Computed properties of BaSnBiTaO6 (Cm)

BaSnBiTaO6 was built from Ba2BiTaO6 (C2/m) by replacing 50% of the Ba by Sr in an ordered pattern, then replacing Sr by Sn.

Structure relaxed by r2SCAN in our DFT code. Also run on that structure: G0W0@HSE06 (VASP). Relaxed separately: PBEsol (our DFT code).

Computing times, on virtual CPUs of a shared AMD EPYC server
Method | k-points | One run
r2SCAN (our DFT code) | 6×6×6 | 2.4 min on 1 CPU
PBEsol (our DFT code) | 6×6×6 | 86 s on 1 CPU
r2SCAN+rVV10 (our DFT code) | 6×6×6 | 78 s on 1 CPU
HSE06 (our DFT code) | 4×4×4 | 66 s on 2 CPUs
G0W0@HSE06 (VASP) | 2×2×2 | not given
evGW0@PBEsol (VASP) | 2×2×2 | not given
One run is the wall time to compute the 10-atom cell from scratch, at fixed geometry with those k-points, plus any analysis of its bands, orbitals and charges, which differs between methods. Semilocal runs correct the energies, forces and stresses of HSE06 (our DFT code) for a coarse k-mesh, and a single run's time leaves them out.

The G0W0@HSE06 k-mesh misses a band edge, which was reached by a step of 0.15 eV along the r2SCAN bands. Spin-orbit coupling is left out of the properties listed below, though the crystal holds Bi. A static permittivity above about 25 can be sensitive to the pseudopotentials for Ba and Ta. Programs then differ by 10 to 40%, and two that agree can share an error.

Monoclinic, Cm (No. 8), with a = 10.007 Å, b = 6.005 Å, c = 6.439 Å, β = 123.1°
O 2a (0.2765, 0, 0.305), 2a (0.7284, 0, 0.810), 4b (0.0478, 0.265, 0.345), 4b (0.4500, 0.238, 0.692)
Sn 2a (0.2397, 0, 0.614)
Ba 2a (0.7599, 0, 0.247)
Ta 2a (0.5145, 0, 0.510)
Bi 2a (0.9855, 0, 0.942)

Band gap (eV): r2SCAN gives 2.76, G0W0@HSE06 gives 3.92, PBEsol gives 2.44
Formation energy (eV/atom): r2SCAN gives −2.317, PBEsol gives −2.202
Volume per atom (Å³): r2SCAN gives 16.21, PBEsol gives 15.81
Mean static permittivity: PBEsol gives 38.7
Bulk modulus (GPa): PBEsol gives 87

In r2SCAN the gap is indirect; the valence edge is mainly O p and Sn s; the conduction edge is mainly Bi p and Ta d. The self-consistent evGW0@PBEsol in the program VASP gives a band gap of 3.58 eV.

At 0 K, r2SCAN finds no imaginary vibration at the zone centre, though the machine-learned potential SevenNet-0 finds a vibration that is very soft or unstable.